SnZrWSe6 (P3m1)

This crystal was derived from SnZrMoSe6 (P3m1; itself made from SnSe2 by substitution) by replacing Mo by W.

The geometry is from rev-vdW-DF2 (VASP, 450 eV cutoff) under symmetry constraints.

Computing times, on virtual CPUs of a shared server
Method | k-points | One run
rev-vdW-DF2 (VASP) | 9×9×2 | 2.6 min on 2 CPUs
HSE06 (VASP) | 5×5×1 | 9.6 min on 2 CPUs
One run is the wall time to compute the 9-atom cell from scratch, at fixed geometry with those k-points, plus any analysis of its bands, orbitals and charges, which differs between methods.

A machine-learned potential finds that this structure, once disturbed, distorts and gains at least 59 meV per atom. The density of states is a broadened average over interpolated bands, and can be 20% or more from the value at the Fermi level itself.

The crystal is trigonal (P3m1). Its primitive cell in POSCAR format:
SnZrWSe6
1.0
3.6721 0 0
-1.8361 3.1802 0
0 0 18.3417
Se Zr W Sn
6 1 1 1
Direct
0.6667 0.3333 0.2518
0.3333 0.6667 0.0943
0.6667 0.3333 0.5724
0.3333 0.6667 0.4172
0.6667 0.3333 0.9129
0.3333 0.6667 0.7514
0 0 0.6622
0 0 0.3345
0 0 0.0033

Formation energy (eV/atom): rev-vdW-DF2 gives −0.593
Volume per atom (Å³): rev-vdW-DF2 gives 23.80
Density of states at E_F (states/eV per atom): rev-vdW-DF2 gives 0.24

It has no band gap in rev-vdW-DF2, and the states at the Fermi level are mainly W d and Se p.